Crystal record: Sr2ZrOsO6 (P4/mmm)

Sr2ZrOsO6 was derived from Sr2ZrRuO6 (P4/mmm; itself made from SrRuO3 by substitution) by replacing Ru by Os.

How was it computed?
Structure relaxed by PBEsol in the program GPAW. Also run on that structure: rSCAN (VASP). Relaxed separately: the machine-learned potential MACE-MPA-0.

Computing times, on virtual CPUs of a shared server
Method | k-points | One run
PBEsol (GPAW) | 7×7×4 | 2.2 min on 8 CPUs
rSCAN (VASP) | 7×7×4 | not given
MACE-MPA-0 | n/a | under 1 s on 1 CPU
One run is the wall time to compute the 10-atom cell from scratch, at fixed geometry with those k-points, plus any analysis of its bands, orbitals and charges, which differs between methods.

A machine-learned potential finds that this structure, once disturbed, distorts and gains at least 42 meV per atom. The density of states is a broadened average over interpolated bands, and can be 20% or more from the value at the Fermi level itself. PBEsol often misses the gap of magnetic compounds like this one. The spins were started parallel, and another order may lie lower.

Where are the atoms?
The crystal is tetragonal (P4/mmm). Its primitive cell in extended XYZ format, in Å:
10
Lattice="4.0043 0 0 0 4.0043 0 0 0 8.1021" pbc="T T T"
O 0 0 2.065
O 0 2.002 0
O 2.002 0 0
O 0 0 6.037
O 0 2.002 4.051
O 2.002 0 4.051
Sr 2.002 2.002 2.071
Sr 2.002 2.002 6.032
Zr 0 0 0
Os 0 0 4.051

What does the calculation predict?
Property | PBEsol | MACE-MPA-0 | rSCAN
Formation energy (eV/atom) | −2.558 | −2.566 | n/a
Spin moment per atom (μB) | 0.03 | n/a | 0.20
Volume per atom (Å³) | 12.99 | 13.76 | n/a
Bulk modulus (GPa) | n/a | 159 | n/a
Density of states at E_F (states/eV per atom) | 0.32 | n/a | 0.16

It has no band gap in PBEsol, and the states at the Fermi level are mainly Os d and O p.

What is known of its stability?
At 0 K, MACE-MPA-0 finds it unstable, with imaginary vibration at the zone centre (down to 55i cm⁻¹).